Fe3RuPtNi (P4mm)

This crystal was built from Fe3CoPtNi (P4mm; itself made from CoFe by substitution) by replacing Co by Ru.

How was it computed?
The geometry is from PBEsol (VASP, 500 eV cutoff) under symmetry constraints. Values from the machine-learned potential SevenNet-l3i5 follow a separate relaxation.

Computing times, on virtual CPUs of a shared Intel Xeon server
Method | k-points | One run
PBEsol (VASP) | 12×12×4 | 2.1 min on 4 CPUs
SevenNet-l3i5 | n/a | under 1 s on 1 CPU
One run is the wall time to compute the 6-atom cell from scratch, at fixed geometry with those k-points, plus any analysis of its bands, orbitals and charges, which differs between methods.

A machine-learned potential finds that this structure, once disturbed, distorts and gains at least 62 meV per atom. The density of states is a broadened average over interpolated bands, and can be 20% or more from the value at the Fermi level itself. Bulk Fe3RuPtNi was computed with parallel spins. At its relaxed geometry under PBEsol, one antiparallel start ends about 30 meV per magnetic atom lower, so the moment, gap and stability given are not the ground state's.

Where are the atoms?
data_Fe3RuPtNi
_symmetry_space_group_name_H-M 'P4mm'
_symmetry_Int_Tables_number 99
_cell_length_a 3.018
_cell_length_b 3.018
_cell_length_c 8.101
_cell_angle_alpha 90
_cell_angle_beta 90
_cell_angle_gamma 90
loop_
_atom_site_label
_atom_site_fract_x
_atom_site_fract_y
_atom_site_fract_z
Fe1 0 0 0.0106
Fe2 0 0 0.3471
Fe3 0 0 0.6394
Ru1 0.5 0.5 0.18
Ni1 0.5 0.5 0.4982
Pt1 0.5 0.5 0.8248

What does the calculation predict?
Formation energy (eV/atom): PBEsol gives 0.093, SevenNet-l3i5 gives −0.064
Spin moment per atom (μB): PBEsol gives 1.55
Volume per atom (Å³): PBEsol gives 12.30, SevenNet-l3i5 gives 12.71
Density of states at E_F (states/eV per atom): PBEsol gives 1.31

It has no band gap in PBEsol.

What is known of its stability?
At 0 K, SevenNet-l3i5 finds it unstable against strain. In PBEsol it is unstable against its elements.